Relaxed structures: Hf2SnS3Se3

In Hf2SnS3Se3, one Sn atom in 4 was replaced by Al, In or Pb. All runs used one cell of 36 atoms, in which the atoms and the lattice relaxed.

Hf2SnS3Se3 (P3m1), relaxed in r2SCAN+D3(BJ):
{"group": "P3m1", "cell": {"a": 3.704, "c": 18.165}, "sites": [["Hf", "1a", 0, 0, 0.3307], ["Hf", "1a", 0, 0, 0.6761], ["S", "1b", "1/3", "2/3", 0.9177], ["S", "1c", "2/3", "1/3", 0.0768], ["S", "1c", "2/3", "1/3", 0.7519], ["Se", "1b", "1/3", "2/3", 0.2439], ["Se", "1b", "1/3", "2/3", 0.5881], ["Se", "1c", "2/3", "1/3", 0.4175], ["Sn", "1a", 0, 0, 0.9972]]}

Hf2SnS3Se3 (P3m1), relaxed in r2SCAN+rVV10:
{"group": "P3m1", "cell": {"a": 3.706, "c": 18.174}, "sites": [["Hf", "1a", 0, 0, 0.3241], ["Hf", "1a", 0, 0, 0.6691], ["S", "1b", "1/3", "2/3", 0.0824], ["S", "1c", "2/3", "1/3", 0.2482], ["S", "1c", "2/3", "1/3", 0.923], ["Se", "1b", "1/3", "2/3", 0.4121], ["Se", "1b", "1/3", "2/3", 0.7559], ["Se", "1c", "2/3", "1/3", 0.5823], ["Sn", "1a", 0, 0, 0.0027]]}

Al substituting for Sn in Hf2SnS3Se3 (P3m1), 1 in 4, spin-polarized, relaxed in r2SCAN+D3(BJ):
{"group": "P3m1", "cell": {"a": 7.377, "c": 17.763}, "sites": [["Al", "1a", 0, 0, 0.0021], ["Hf", "1a", 0, 0, 0.3217], ["Hf", "1a", 0, 0, 0.6719], ["Hf", "3d", 0.0001, 0.5001, 0.3212], ["Hf", "3d", 0.5, 0.0001, 0.6725], ["S", "1b", "1/3", "2/3", 0.244], ["S", "1b", "1/3", "2/3", 0.9204], ["S", "1c", "2/3", "1/3", 0.0835], ["S", "3d", 0.1607, 0.3214, 0.0793], ["S", "3d", 0.3217, 0.1608, 0.9244], ["S", "3d", 0.3328, 0.1664, 0.2443], ["Se", "1b", "1/3", "2/3", 0.583], ["Se", "1c", "2/3", "1/3", 0.412], ["Se", "1c", "2/3", "1/3", 0.7615], ["Se", "3d", 0.1662, 0.3325, 0.7611], ["Se", "3d", 0.1669, 0.3337, 0.4122], ["Se", "3d", 0.3339, 0.1669, 0.5827], ["Sn", "3d", 0.0001, 0.5, 0.0022]]}

Al substituting for Sn in Hf2SnS3Se3 (P3m1), 1 in 4, spin-polarized, relaxed in rVV10:
{"group": "P3m1", "cell": {"a": 7.475, "c": 17.784}, "sites": [["Al", "1a", 0, 0, 0.0024], ["Hf", "1a", 0, 0, 0.3212], ["Hf", "1a", 0, 0, 0.6717], ["Hf", "3d", 0.0002, 0.5001, 0.3206], ["Hf", "3d", 0.5001, 0.0002, 0.6725], ["S", "1b", "1/3", "2/3", 0.2429], ["S", "1b", "1/3", "2/3", 0.9186], ["S", "1c", "2/3", "1/3", 0.0857], ["S", "3d", 0.1597, 0.3195, 0.0813], ["S", "3d", 0.3199, 0.1599, 0.9229], ["S", "3d", 0.3327, 0.1663, 0.2433], ["Se", "1b", "1/3", "2/3", 0.5813], ["Se", "1c", "2/3", "1/3", 0.4131], ["Se", "1c", "2/3", "1/3", 0.763], ["Se", "3d", 0.1662, 0.3323, 0.7626], ["Se", "3d", 0.1669, 0.3338, 0.4134], ["Se", "3d", 0.3339, 0.167, 0.5809], ["Sn", "3d", 0.0001, 0.5, 0.0026]]}

Al substituting for Sn in Hf2SnS3Se3 (P3m1), 1 in 4, spin-polarized, relaxed in r2SCAN+rVV10:
{"group": "P3m1", "cell": {"a": 7.381, "c": 17.777}, "sites": [["Al", "1a", 0, 0, 0.0021], ["Hf", "1a", 0, 0, 0.3218], ["Hf", "1a", 0, 0, 0.6717], ["Hf", "3d", 0.0001, 0.5001, 0.3214], ["Hf", "3d", 0.5, 0.0001, 0.6724], ["S", "1b", "1/3", "2/3", 0.2441], ["S", "1b", "1/3", "2/3", 0.9203], ["S", "1c", "2/3", "1/3", 0.0836], ["S", "3d", 0.1608, 0.3216, 0.0794], ["S", "3d", 0.3218, 0.1609, 0.9243], ["S", "3d", 0.3328, 0.1664, 0.2444], ["Se", "1b", "1/3", "2/3", 0.5829], ["Se", "1c", "2/3", "1/3", 0.4121], ["Se", "1c", "2/3", "1/3", 0.7613], ["Se", "3d", 0.1662, 0.3325, 0.761], ["Se", "3d", 0.1669, 0.3337, 0.4123], ["Se", "3d", 0.3338, 0.1669, 0.5826], ["Sn", "3d", 0.0001, 0.5, 0.0022]]}

In substituting for Sn in Hf2SnS3Se3 (P3m1), 1 in 4, spin-polarized, relaxed in r2SCAN+D3(BJ):
{"group": "P3m1", "cell": {"a": 7.408, "c": 17.999}, "sites": [["Hf", "1a", 0, 0, 0.323], ["Hf", "1a", 0, 0, 0.6703], ["Hf", "3d", 0.0001, 0.5001, 0.3232], ["Hf", "3d", 0.5001, 0.0001, 0.6702], ["In", "1a", 0, 0, 0.0026], ["S", "1b", "1/3", "2/3", 0.2477], ["S", "1b", "1/3", "2/3", 0.9209], ["S", "1c", "2/3", "1/3", 0.0834], ["S", "3d", 0.1701, 0.3403, 0.0825], ["S", "3d", 0.3334, 0.1667, 0.2473], ["S", "3d", 0.34, 0.17, 0.9218], ["Se", "1b", "1/3", "2/3", 0.582], ["Se", "1c", "2/3", "1/3", 0.4126], ["Se", "1c", "2/3", "1/3", 0.7576], ["Se", "3d", 0.1665, 0.3331, 0.4126], ["Se", "3d", 0.1667, 0.3334, 0.7578], ["Se", "3d", 0.3332, 0.1666, 0.5821], ["Sn", "3d", 0.0001, 0.5, 0.0024]]}

In substituting for Sn in Hf2SnS3Se3 (P3m1), 1 in 4, spin-polarized, relaxed in rVV10:
{"group": "P3m1", "cell": {"a": 7.514, "c": 17.939}, "sites": [["Hf", "1a", 0, 0, 0.3221], ["Hf", "1a", 0, 0, 0.6706], ["Hf", "3d", 0.0002, 0.5001, 0.3224], ["Hf", "3d", 0.5001, 0.0002, 0.6704], ["In", "1a", 0, 0, 0.0028], ["S", "1b", "1/3", "2/3", 0.2464], ["S", "1b", "1/3", "2/3", 0.9187], ["S", "1c", "2/3", "1/3", 0.0859], ["S", "3d", 0.1699, 0.3397, 0.0849], ["S", "3d", 0.3335, 0.1667, 0.2459], ["S", "3d", 0.3396, 0.1698, 0.9197], ["Se", "1b", "1/3", "2/3", 0.5803], ["Se", "1c", "2/3", "1/3", 0.4139], ["Se", "1c", "2/3", "1/3", 0.7595], ["Se", "3d", 0.1665, 0.333, 0.4138], ["Se", "3d", 0.1667, 0.3334, 0.7598], ["Se", "3d", 0.3331, 0.1665, 0.5804], ["Sn", "3d", 0.0001, 0.5, 0.0026]]}

In substituting for Sn in Hf2SnS3Se3 (P3m1), 1 in 4, spin-polarized, relaxed in r2SCAN+rVV10:
{"group": "P3m1", "cell": {"a": 7.409, "c": 18.003}, "sites": [["Hf", "1a", 0, 0, 0.3231], ["Hf", "1a", 0, 0, 0.6703], ["Hf", "3d", 0.0001, 0.5001, 0.3234], ["Hf", "3d", 0.5001, 0.0001, 0.6702], ["In", "1a", 0, 0, 0.0024], ["S", "1b", "1/3", "2/3", 0.2478], ["S", "1b", "1/3", "2/3", 0.9207], ["S", "1c", "2/3", "1/3", 0.0835], ["S", "3d", 0.1701, 0.3402, 0.0826], ["S", "3d", 0.3334, 0.1667, 0.2474], ["S", "3d", 0.3402, 0.1701, 0.9216], ["Se", "1b", "1/3", "2/3", 0.5819], ["Se", "1c", "2/3", "1/3", 0.4128], ["Se", "1c", "2/3", "1/3", 0.7575], ["Se", "3d", 0.1665, 0.3331, 0.4128], ["Se", "3d", 0.1667, 0.3334, 0.7578], ["Se", "3d", 0.3332, 0.1666, 0.5819], ["Sn", "3d", 0, 0.5, 0.0024]]}

Pb substituting for Sn in Hf2SnS3Se3 (P3m1), 1 in 4, relaxed in r2SCAN+D3(BJ):
{"group": "P3m1", "cell": {"a": 7.429, "c": 18.203}, "sites": [["Hf", "1a", 0, 0, 0.324], ["Hf", "1a", 0, 0, 0.669], ["Hf", "3d", 0, 0.5, 0.6688], ["Hf", "3d", 0.5, 0, 0.3243], ["Pb", "1a", 0, 0, 0.003], ["S", "1b", "1/3", "2/3", 0.2494], ["S", "1b", "1/3", "2/3", 0.9226], ["S", "1c", "2/3", "1/3", 0.0828], ["S", "3d", 0.1732, 0.3464, 0.0839], ["S", "3d", 0.3335, 0.1667, 0.249], ["S", "3d", 0.346, 0.173, 0.9215], ["Se", "1b", "1/3", "2/3", 0.5822], ["Se", "1c", "2/3", "1/3", 0.4121], ["Se", "1c", "2/3", "1/3", 0.7549], ["Se", "3d", 0.1665, 0.333, 0.4119], ["Se", "3d", 0.1667, 0.3335, 0.7554], ["Se", "3d", 0.3331, 0.1665, 0.5824], ["Sn", "3d", 0.5, 0, 0.0028]]}

Pb substituting for Sn in Hf2SnS3Se3 (P3m1), 1 in 4, relaxed in rVV10:
{"group": "P3m1", "cell": {"a": 7.538, "c": 18.113}, "sites": [["Hf", "1a", 0, 0, 0.3231], ["Hf", "1a", 0, 0, 0.6694], ["Hf", "3d", 0.0001, 0.5, 0.669], ["Hf", "3d", 0.5, 0, 0.3236], ["Pb", "1a", 0, 0, 0.0032], ["S", "1b", "1/3", "2/3", 0.2484], ["S", "1b", "1/3", "2/3", 0.92], ["S", "1c", "2/3", "1/3", 0.0853], ["S", "3d", 0.174, 0.3479, 0.0866], ["S", "3d", 0.3337, 0.1668, 0.2475], ["S", "3d", 0.3474, 0.1737, 0.9189], ["Se", "1b", "1/3", "2/3", 0.5804], ["Se", "1c", "2/3", "1/3", 0.4136], ["Se", "1c", "2/3", "1/3", 0.7567], ["Se", "3d", 0.1664, 0.3328, 0.4133], ["Se", "3d", 0.1668, 0.3337, 0.7576], ["Se", "3d", 0.3328, 0.1664, 0.5807], ["Sn", "3d", 0.5, 0, 0.0028]]}

Pb substituting for Sn in Hf2SnS3Se3 (P3m1), 1 in 4, relaxed in r2SCAN+rVV10:
{"group": "P3m1", "cell": {"a": 7.431, "c": 18.217}, "sites": [["Hf", "1a", 0, 0, 0.3242], ["Hf", "1a", 0, 0, 0.6688], ["Hf", "3d", 0, 0.5, 0.6686], ["Hf", "3d", 0.5, 0, 0.3245], ["Pb", "1a", 0, 0, 0.003], ["S", "1b", "1/3", "2/3", 0.2496], ["S", "1b", "1/3", "2/3", 0.9225], ["S", "1c", "2/3", "1/3", 0.0829], ["S", "3d", 0.1732, 0.3465, 0.084], ["S", "3d", 0.3335, 0.1667, 0.2491], ["S", "3d", 0.3461, 0.1731, 0.9214], ["Se", "1b", "1/3", "2/3", 0.582], ["Se", "1c", "2/3", "1/3", 0.4123], ["Se", "1c", "2/3", "1/3", 0.7548], ["Se", "3d", 0.1665, 0.333, 0.4122], ["Se", "3d", 0.1668, 0.3335, 0.7552], ["Se", "3d", 0.3331, 0.1665, 0.5821], ["Sn", "3d", 0.5, 0, 0.0028]]}
